Relaxed structures: Fe5Co2

Films of Fe5Co2 with (110) faces were cut to different thicknesses. Each has the bulk's composition, and bare surfaces. Indices refer to the conventional cell of the ordered crystal (C2/m). On the cubic axes of the simpler crystal in which Fe and Co aren't told apart, (110) is of the type {431}. The in-plane lattice was held at the bulk's, and all atoms relaxed.

The (110) surface of Fe5Co2 (C2/m), 3.8 Å film, spin-polarized, relaxed in PBEsol (Quantum ESPRESSO):
7
Lattice="2.4324 -0.0006 0 -0.841 8.2567 0 0 0 16.2864" pbc="T T F"
Fe 1.453 0.651 6.672
Co -0.032 2.792 7.155
Fe 0.843 5.073 7.487
Fe 1.592 7.307 8.143
Fe 0.749 1.284 8.799
Co 1.624 3.566 9.132
Fe 0.139 5.707 9.615

The (110) surface of Fe5Co2 (C2/m), 7.7 Å film, spin-polarized, relaxed in PBEsol (Quantum ESPRESSO):
14
Lattice="2.4324 -0.0006 0 -0.841 8.2567 0 0 0 20.1244" pbc="T T F"
Fe 1.494 0.674 6.577
Co -0.061 2.828 7.123
Fe 0.792 5.043 7.57
Fe 1.634 7.283 8.103
Fe 0.778 1.278 8.714
Co 1.594 3.511 9.226
Fe -0.028 5.721 9.762
Fe 0.779 7.944 10.362
Co -0.002 1.898 10.898
Fe 0.814 4.131 11.41
Fe 1.549 6.382 12.022
Fe 0.8 0.365 12.554
Co 1.653 2.58 13.001
Fe 0.098 4.735 13.547

The (110) surface of Fe5Co2 (C2/m), 11.5 Å film, spin-polarized, relaxed in PBEsol (Quantum ESPRESSO):
21
Lattice="2.4324 -0.0006 0 -0.841 8.2567 0 0 0 23.9624" pbc="T T F"
Fe 1.502 0.681 6.574
Co -0.056 2.83 7.127
Fe 0.796 5.041 7.566
Fe 1.643 7.282 8.086
Fe 0.775 1.285 8.713
Co 1.581 3.517 9.238
Fe -0.022 5.715 9.76
Fe 0.799 7.944 10.33
Co -0.01 1.908 10.89
Fe 0.777 4.118 11.434
Fe 1.592 6.358 11.981
Fe 0.815 0.342 12.529
Co 1.602 2.552 13.072
Fe -0.048 4.772 13.633
Fe 0.773 7.001 14.203
Co 0.011 0.942 14.724
Fe 0.818 3.174 15.25
Fe 1.541 5.433 15.876
Fe -0.044 7.676 16.396
Co 1.648 1.63 16.835
Fe 0.09 3.779 17.389
